Relaxed structures: WTiS2Te2

The amount of Cl in WTiS2Te2 was varied, by putting it in place of one Te atom in cells of 24 and 12 atoms. In each cell the atoms and the lattice relaxed.

WTiS2Te2 (P-6m2), spin-polarized, relaxed in PBE+D3(BJ) (GPAW):
{"group": "P-6m2", "cell": {"a": 3.255, "c": 13.394}, "sites": [["S", "2g", 0, 0, 0.1152], ["Te", "2i", "2/3", "1/3", 0.3483], ["Ti", "1b", 0, 0, 0.5], ["W", "1e", "2/3", "1/3", 0]]}

Cl substituting for Te in WTiS2Te2 (P-6m2), 12.5% Cl, spin-polarized, relaxed in PBE+D3(BJ) (GPAW):
{"group": "P3m1", "cell": {"a": 6.5, "c": 13.391}, "sites": [["Cl", "1b", "1/3", "2/3", 0.3862], ["S", "1a", 0, 0, 0.1139], ["S", "1a", 0, 0, 0.8835], ["S", "3d", 0.0009, 0.5004, 0.1141], ["S", "3d", 0.5001, 0.0003, 0.8834], ["Te", "1b", "1/3", "2/3", 0.6489], ["Te", "3d", 0.3331, 0.1665, 0.6501], ["Te", "3d", 0.335, 0.1675, 0.3457], ["Ti", "1a", 0, 0, 0.5005], ["Ti", "3d", 0.503, 0.006, 0.4973], ["W", "1b", "1/3", "2/3", 0.9985], ["W", "3d", 0.3334, 0.1667, 0.9989]]}

Cl substituting for Te in WTiS2Te2 (P-6m2), 25% Cl, spin-polarized, relaxed in PBE+D3(BJ) (GPAW):
12
Lattice="3.2523 0 0 -1.6261 2.8166 0 0 0 26.1395" pbc="T T T"
W 0 0 0.198
S 0 1.878 1.738
Cl 0 0 4.727
Ti 0 1.878 6.315
Te 0 0 8.296
S 0 1.878 11.388
W 0 0 12.931
S 0 1.878 14.474
Te 0 0 17.594
Ti 0 1.878 19.635
Te 0 0 21.675
S 0 1.878 24.793
